Tetragonal CaIrP from first principles

The starting structure is a calculated one, made by putting other elements into a structure from the Materials Project or the Crystallography Open Database and relaxing it with the learned potential PET-OMat.

How was it computed?
Structure relaxed by r2SCAN in our DFT code. Relaxed separately: PBEsol (our DFT code) and the machine-learned potential SevenNet-l3i5.

Computing times, on virtual CPUs of a shared AMD EPYC server
Method | k-points | One run
r2SCAN (our DFT code) | 10×10×10 | 72 s on 1 CPU
r2SCAN (VASP) | 10×10×10 | not given
PBEsol (our DFT code) | 10×10×10 | 43 s on 1 CPU
r2SCAN+SOC (our DFT code) | 10×10×10 | 94 s on 2 CPUs
r2SCAN-L (VASP) | 10×10×10 | not given
HSE06 (our DFT code) | 10×10×10 | 67 s on 12 CPUs
SevenNet-l3i5 | n/a | under 1 s on 1 CPU
One run is the wall time to compute the 6-atom cell from scratch, at fixed geometry with those k-points, plus any analysis of its bands, orbitals and charges, which differs between methods.

The formation energy's elemental references include orthorhombic P. The density of states is a broadened average over interpolated bands, and can be 20% or more from the value at the Fermi level itself.

Where are the atoms?
The crystal is tetragonal, I41md (No. 109), with a = 4.162 Å, c = 13.240 Å. Its sites are P 4a (0, 0, 0.4151); Ca 4a (0, 0, 0); Ir 4a (0, 0, 0.5870).

What is known of its stability?
At 0 K, PBEsol finds no imaginary vibration at the zone centre.

What does the calculation predict?
Property | Method and value
Formation energy (eV/atom) | r2SCAN gives −1.068, PBEsol gives −0.944, SevenNet-l3i5 gives −0.908
Volume per atom (Å³) | r2SCAN gives 19.11, PBEsol gives 18.79, SevenNet-l3i5 gives 19.58
Bulk modulus (GPa) | PBEsol gives 124, SevenNet-l3i5 gives 112
Density of states at E_F (states/eV per atom) | r2SCAN gives 0.40, PBEsol gives 0.41
Shear modulus (GPa) | PBEsol gives 41, SevenNet-l3i5 gives 24
Debye temperature from elasticity (K) | PBEsol gives 291, SevenNet-l3i5 gives 226
Highest phonon at Γ (cm⁻¹) | PBEsol gives 394, SevenNet-l3i5 gives 334

It has no band gap in r2SCAN. It has none in HSE06 either.